Relaxed structures: GaAlSb2

In GaAlSb2, every Sb atom was replaced by P, As or Bi. Each began in the structure of GaAlSb2, and the atoms and the lattice relaxed within its symmetry.

GaAlBi2 (Pmc21), relaxed in PBEsol (VASP):
{"group": "Pmc2_1", "cell": {"a": 4.475, "b": 7.742, "c": 7.355}, "sites": [["Al", "2a", 0, 0.3328, 0.5004], ["Bi", "2a", 0, 0.3325, 0.8756], ["Bi", "2b", 0.5, 0.1663, 0.3739], ["Ga", "2b", 0.5, 0.1659, 0.0002]]}

GaAlBi2 (Pmc21), held on the lattice of GaAlSb2, relaxed in r2SCAN (VASP):
{"group": "Pmc2_1", "cell": {"a": 4.345, "b": 7.512, "c": 7.158}, "sites": [["Al", "2a", 0, 0.3342, 0.5009], ["Bi", "2a", 0, 0.3313, 0.8748], ["Bi", "2b", 0.5, 0.1684, 0.3737], ["Ga", "2b", 0.5, 0.1642, 0.0007]]}

GaAlBi2 (Pmc21), held on the lattice of GaAlSb2, relaxed in PBEsol (VASP):
{"group": "Pmc2_1", "cell": {"a": 4.334, "b": 7.489, "c": 7.129}, "sites": [["Al", "2a", 0, 0.3346, 0.5008], ["Bi", "2a", 0, 0.3305, 0.8753], ["Bi", "2b", 0.5, 0.1684, 0.3735], ["Ga", "2b", 0.5, 0.164, 0.0006]]}
